Relaxed structures: SrCa3Zn2

Films of SrCa3Zn2 were cut with (110) or (101) faces. Each has the bulk's composition, and bare surfaces. Indices refer to the conventional cell of the ordered crystal (P4/mmm). The in-plane lattice was held at the bulk's, and all atoms relaxed.

SrCa3Zn2 (P4/mmm), relaxed in PBEsol:
{"group": "P4/mmm", "cell": {"a": 3.707, "c": 13.32}, "sites": [["Ca", "1d", 0.5, 0.5, 0.5], ["Ca", "2h", 0.5, 0.5, 0.2365], ["Sr", "1a", 0, 0, 0], ["Zn", "2g", 0, 0, 0.366]]}

The (110) surface of SrCa3Zn2 (P4/mmm), 10.5 Å film, relaxed in r2SCAN:
24
Lattice="13.6202 0 0 0 5.3114 0 0 0 20.8688" pbc="T T F"
Sr 0 2.656 5.85
Ca 3.22 0 6.428
Ca 10.401 0 6.428
Ca 6.81 0 6.596
Zn 5.036 2.656 6.725
Zn 8.584 2.656 6.725
Sr 0 0 8.914
Zn 4.882 0 9.015
Zn 8.738 0 9.015
Ca 3.157 2.656 9.117
Ca 10.463 2.656 9.117
Ca 6.81 2.656 9.22
Ca 6.81 0 11.649
Ca 3.157 0 11.752
Ca 10.463 0 11.752
Zn 4.882 2.656 11.853
Zn 8.738 2.656 11.853
Sr 0 2.656 11.955
Zn 5.036 0 14.144
Zn 8.584 0 14.144
Ca 6.81 2.656 14.273
Ca 3.22 2.656 14.441
Ca 10.401 2.656 14.441
Sr 0 0 15.019

The (110) surface of SrCa3Zn2 (P4/mmm), 10.5 Å film, relaxed in PBEsol:
24
Lattice="13.3239 0 0 0 5.2426 0 0 0 20.8688" pbc="T T F"
Sr 0 2.621 5.956
Ca 3.131 0 6.484
Ca 10.192 0 6.484
Ca 6.662 0 6.608
Zn 4.917 2.621 6.77
Zn 8.406 2.621 6.77
Sr 0 0 8.952
Zn 4.783 0 9.037
Zn 8.541 0 9.037
Ca 3.054 2.621 9.137
Ca 10.27 2.621 9.137
Ca 6.662 2.621 9.231
Ca 6.662 0 11.638
Ca 3.054 0 11.731
Ca 10.27 0 11.731
Zn 4.783 2.621 11.832
Zn 8.541 2.621 11.832
Sr 0 2.621 11.917
Zn 4.917 0 14.099
Zn 8.406 0 14.099
Ca 6.662 2.621 14.26
Ca 3.131 2.621 14.385
Ca 10.192 2.621 14.385
Sr 0 0 14.913

The (101) surface of SrCa3Zn2 (P4/mmm), 14.3 Å film, relaxed in r2SCAN:
24
Lattice="14.1284 0 0 0 3.7557 0 0 0 26.3222" pbc="T T F"
Zn 8.976 0 6.859
Ca 2.61 1.878 6.894
Sr 12.808 0 7.416
Ca 6.281 1.878 7.816
Zn 3.953 0 8.943
Ca 9.591 1.878 9.082
Zn 7.268 0 10.153
Ca 1.602 1.878 10.293
Sr 12.202 0 11.349
Ca 5.007 1.878 11.372
Ca 8.423 1.878 12.428
Zn 2.72 0 12.638
Zn 6.288 0 13.684
Ca 0.585 1.878 13.894
Sr 10.934 0 14.974
Ca 4.001 1.878 14.951
Ca 7.405 1.878 16.03
Zn 1.739 0 16.169
Ca 13.545 1.878 17.24
Zn 5.055 0 17.379
Ca 2.726 1.878 18.506
Sr 10.327 0 18.906
Ca 6.397 1.878 19.428
Zn 0.031 0 19.463

The (101) surface of SrCa3Zn2 (P4/mmm), 14.3 Å film, relaxed in PBEsol:
24
Lattice="13.8299 0 0 0 3.707 0 0 0 26.3222" pbc="T T F"
Zn 8.834 0 6.918
Ca 2.568 1.854 6.961
Sr 12.538 0 7.488
Ca 6.18 1.854 7.868
Zn 3.874 0 9.011
Ca 9.43 1.854 9.132
Zn 7.151 0 10.193
Ca 1.553 1.854 10.319
Sr 11.943 0 11.367
Ca 4.92 1.854 11.399
Ca 8.283 1.854 12.448
Zn 2.662 0 12.633
Zn 6.155 0 13.689
Ca 0.534 1.854 13.874
Ca 3.897 1.854 14.923
Sr 10.703 0 14.956
Ca 7.264 1.854 16.003
Zn 1.666 0 16.129
Ca 13.217 1.854 17.19
Zn 4.943 0 17.312
Ca 2.637 1.854 18.455
Sr 10.109 0 18.834
Zn 13.812 0 19.405
Ca 6.249 1.854 19.361
